Hexagonal W2MoN3 from first principles

The starting structure is that of WN (P-6m2), with 1/3 of the W replaced by Mo in one ordered arrangement.

How was it computed?
PBEsol: plane-wave DFT, gave the structure
PET-MAD-S 1.6: machine-learned potential, relaxed for itself
r2SCAN: meta-GGA DFT, relaxed for itself

Computing times, on virtual CPUs of a shared Intel Xeon (Granite Rapids) server
Method | k-points | One run
PBEsol | 16×16×5 | 56 s on 1 CPU
r2SCAN | 16×16×5 | 26 s on 1 CPU
PET-MAD-S 1.6 | n/a | under 1 s on 1 CPU
One run is the wall time to compute the 6-atom cell from scratch, at fixed geometry with those k-points, plus any analysis of its bands, orbitals and charges, which differs between methods.

The density of states is a broadened average over interpolated bands, and can be 20% or more from the value at the Fermi level itself.

Where are the atoms?
data_W2MoN3
_symmetry_space_group_name_H-M 'P-6m2'
_symmetry_Int_Tables_number 187
_cell_length_a 2.844
_cell_length_b 2.844
_cell_length_c 8.59
_cell_angle_alpha 90
_cell_angle_beta 90
_cell_angle_gamma 120
loop_
_atom_site_label
_atom_site_fract_x
_atom_site_fract_y
_atom_site_fract_z
N1 0.6667 0.3333 0
N2 0.6667 0.3333 0.3259
Mo1 0 0 0.5
W1 0 0 0.167

What does the calculation predict?
Property | PBEsol | PET-MAD-S 1.6 | r2SCAN
Formation energy (eV/atom) | −0.368 | −0.281 | −0.259
Volume per atom (Å³) | 10.03 | 10.11 | 10.18
Bulk modulus (GPa) | 385 | 320 | 373
Density of states at E_F (states/eV per atom) | 0.52 | n/a | 0.53
Shear modulus (GPa) | 172 | 120 | 157
Highest phonon at Γ (cm⁻¹) | 503 | 483 | 502

It has no band gap in PBEsol, and the states at the Fermi level are mainly W d and Mo d.

What is known of its stability?
At 0 K, PBEsol finds no imaginary vibration at the zone centre.